Relaxed structures: MnWO4

In MnWO4, the spins of the Mn atoms were started parallel, alternating in sign from one plane of Mn to the next, or absent. Indices refer to the conventional cell of the ordered crystal (Cmmm). On the tetragonal axes of the simpler crystal in which Mn and W aren't told apart, (001) is of the type {001}, (010) is of the type {110} and (110) is of the type {100}. The atoms, the lattice and the sizes of the moments relaxed in each state.

MnWO4 (Cmmm), spins ferromagnetic, relaxed in PBEsol (VASP):
{"group": "Cmmm", "cell": {"a": 6.481, "b": 6.784, "c": 2.92}, "sites": [["Mn", "2a", 0, 0, 0], ["O", "4h", 0.2058, 0, 0.5], ["O", "4i", 0, 0.2995, 0], ["W", "2c", 0, 0.5, 0.5]]}

MnWO4 (Cmmm), spins alternating (001) planes, relaxed in PBEsol (VASP):
{"group": "Cmmm", "cell": {"a": 6.489, "b": 6.74, "c": 2.923}, "sites": [["Mn", "2a", 0, 0, 0], ["O", "4h", 0.2068, 0, 0.5], ["O", "4i", 0, 0.2987, 0], ["W", "2c", 0, 0.5, 0.5]]}

MnWO4 (Cmmm), spins alternating (010) planes, relaxed in PBEsol (VASP):
{"group": "Cmmm", "cell": {"a": 6.471, "b": 6.666, "c": 2.895}, "sites": [["Mn", "2a", 0, 0, 0], ["O", "4h", 0.2045, 0, 0.5], ["O", "4i", 0, 0.2917, 0], ["W", "2c", 0, 0.5, 0.5]]}

MnWO4 (started in Cmmm), spins alternating (110) planes, relaxed in PBEsol (VASP):
{"group": "P2/m", "cell": {"a": 4.675, "b": 2.919, "c": 4.678, "beta": 92.47}, "sites": [["Mn", "1a", 0, 0, 0], ["O", "2m", 0.2983, 0, 0.7012], ["O", "2n", 0.2056, 0.5, 0.2064], ["W", "1h", 0.5, 0.5, 0.5]]}

MnWO4 (Cmmm), no spin, relaxed in PBEsol (VASP):
{"group": "Cmmm", "cell": {"a": 6.513, "b": 6.643, "c": 2.751}, "sites": [["Mn", "2a", 0, 0, 0], ["O", "4h", 0.2035, 0, 0.5], ["O", "4i", 0, 0.2829, 0], ["W", "2c", 0, 0.5, 0.5]]}
